Relaxed structures: Zr3In

Films of Zr3In were cut with (0001) or (10-10) faces. Each has the bulk's composition, and bare surfaces. The in-plane lattice was held at the bulk's, and all atoms relaxed.

Zr3In (P63/mmc), relaxed in r2SCAN+D3(BJ)-ATM:
{"group": "P6_3/mmc", "cell": {"a": 6.291, "c": 5.181}, "sites": [["In", "2c", "1/3", "2/3", 0.25], ["Zr", "6h", 0.1691, 0.3382, 0.75]]}

The (0001) surface of Zr3In (P63/mmc), 10.3 Å film, relaxed in r2SCAN:
16
Lattice="6.3155 0 0 -3.1577 5.4693 0 0 0 20.7295" pbc="T T F"
In 0 3.646 6.397
Zr 1.629 0.941 6.563
Zr 4.686 0.941 6.563
Zr 3.158 3.588 6.563
Zr 0 1.841 9.01
Zr -1.564 4.549 9.01
Zr 1.564 4.549 9.01
In 3.158 1.823 9.113
In 0 3.646 11.617
Zr 1.594 0.92 11.719
Zr 4.722 0.92 11.719
Zr 3.158 3.629 11.719
Zr 0 1.881 14.166
Zr -1.528 4.529 14.166
Zr 1.528 4.529 14.166
In 3.158 1.823 14.333

The (0001) surface of Zr3In (P63/mmc), 10.3 Å film, relaxed in PBEsol:
16
Lattice="6.2269 0 0 -3.1135 5.3927 0 0 0 20.7295" pbc="T T F"
In 0 3.595 6.404
Zr 1.613 0.931 6.616
Zr 4.614 0.931 6.616
Zr 3.113 3.531 6.616
Zr 0 1.808 9.025
Zr -1.548 4.489 9.025
Zr 1.548 4.489 9.025
In 3.113 1.798 9.139
In 0 3.595 11.591
Zr 1.565 0.904 11.705
Zr 4.661 0.904 11.705
Zr 3.113 3.585 11.705
Zr 0 1.862 14.114
Zr -1.501 4.462 14.114
Zr 1.501 4.462 14.114
In 3.113 1.798 14.325

The (0001) surface of Zr3In (P63/mmc), 10.3 Å film, relaxed in r2SCAN+D3(BJ)-ATM:
16
Lattice="6.2904 0 0 -3.1452 5.4476 0 0 0 20.7295" pbc="T T F"
In 0 3.632 6.408
Zr 1.621 0.936 6.568
Zr 4.67 0.936 6.568
Zr 3.145 3.576 6.568
Zr 0 1.833 9.018
Zr -1.558 4.531 9.018
Zr 1.558 4.531 9.018
In 3.145 1.816 9.114
In 0 3.632 11.615
Zr 1.588 0.917 11.711
Zr 4.703 0.917 11.711
Zr 3.145 3.614 11.711
Zr 0 1.871 14.162
Zr -1.525 4.512 14.162
Zr 1.525 4.512 14.162
In 3.145 1.816 14.321

The (10-10) surface of Zr3In (P63/mmc), 10.8 Å film, relaxed in r2SCAN:
16
Lattice="5.2021 0 0 0 6.3155 0 0 0 21.969" pbc="T T F"
Zr 1.301 1.484 6.568
Zr 1.301 4.831 6.568
In 3.902 3.158 7.128
Zr 3.902 0 7.445
Zr 1.301 3.158 9.062
In 1.301 0 9.217
Zr 3.902 1.587 10.045
Zr 3.902 4.729 10.045
Zr 1.301 1.587 11.924
Zr 1.301 4.729 11.924
In 3.902 0 12.752
Zr 3.902 3.158 12.907
Zr 1.301 0 14.524
In 1.301 3.158 14.841
Zr 3.902 1.484 15.401
Zr 3.902 4.831 15.401

The (10-10) surface of Zr3In (P63/mmc), 10.8 Å film, relaxed in PBEsol:
16
Lattice="5.153 0 0 0 6.2269 0 0 0 21.969" pbc="T T F"
Zr 1.288 1.489 6.647
Zr 1.288 4.738 6.647
In 3.865 3.113 7.17
Zr 3.865 0 7.467
Zr 1.288 3.113 9.124
In 1.288 0 9.247
Zr 3.865 1.565 10.058
Zr 3.865 4.662 10.058
Zr 1.288 1.565 11.911
Zr 1.288 4.662 11.911
In 3.865 0 12.722
Zr 3.865 3.113 12.845
Zr 1.288 0 14.501
In 1.288 3.113 14.799
Zr 3.865 1.489 15.322
Zr 3.865 4.738 15.322

The (10-10) surface of Zr3In (P63/mmc), 10.8 Å film, relaxed in r2SCAN+D3(BJ)-ATM:
16
Lattice="5.1818 0 0 0 6.2904 0 0 0 21.969" pbc="T T F"
Zr 1.295 1.481 6.572
Zr 1.295 4.809 6.572
In 3.886 3.145 7.137
Zr 3.886 0 7.456
Zr 1.295 3.145 9.067
In 1.295 0 9.221
Zr 3.886 1.581 10.051
Zr 3.886 4.709 10.051
Zr 1.295 1.581 11.918
Zr 1.295 4.709 11.918
In 3.886 0 12.748
Zr 3.886 3.145 12.902
Zr 1.295 0 14.513
In 1.295 3.145 14.832
Zr 3.886 1.481 15.397
Zr 3.886 4.809 15.397
